Relaxed structures: IrCo3GeSi3

In IrCo3GeSi3 at 4.5 GPa, every Co atom was replaced by Ni, Ru, Pd or Pt. Each began in the structure of IrCo3GeSi3, and the atoms and the lattice relaxed at 4.5 GPa within its symmetry.

IrNi3GeSi3 (R3), at 4.5 GPa, relaxed in PBEsol (VASP):
{"group": "R3", "cell": {"a": 6.414, "c": 7.956}, "sites": [["Ge", "3a", 0, 0, 0.8359], ["Ir", "3a", 0, 0, 0.1514], ["Ni", "9b", 0.0338, 0.7694, 0.612], ["Si", "9b", 0.1026, 0.4039, 0.0589]]}

IrRu3GeSi3 (R3), at 4.5 GPa, relaxed in PBEsol (VASP):
{"group": "R3", "cell": {"a": 6.624, "c": 8.248}, "sites": [["Ge", "3a", 0, 0, 0.8368], ["Ir", "3a", 0, 0, 0.1368], ["Ru", "9b", 0.0094, 0.7525, 0.6196], ["Si", "9b", 0.1101, 0.3972, 0.0558]]}

IrPd3GeSi3 (R3), at 4.5 GPa, relaxed in PBEsol (VASP):
{"group": "R3", "cell": {"a": 6.762, "c": 8.322}, "sites": [["Ge", "3a", 0, 0, 0.847], ["Ir", "3a", 0, 0, 0.167], ["Pd", "9b", 0.046, 0.7771, 0.6088], ["Si", "9b", 0.1066, 0.3945, 0.0532]]}

IrPt3GeSi3 (R3), at 4.5 GPa, relaxed in PBEsol (VASP):
{"group": "R3", "cell": {"a": 6.815, "c": 8.511}, "sites": [["Ge", "3a", 0, 0, 0.8349], ["Ir", "3a", 0, 0, 0.1889], ["Pt", "9b", 0.0496, 0.5873, 0.2691], ["Si", "9b", 0.1174, 0.3875, 0.0563]]}
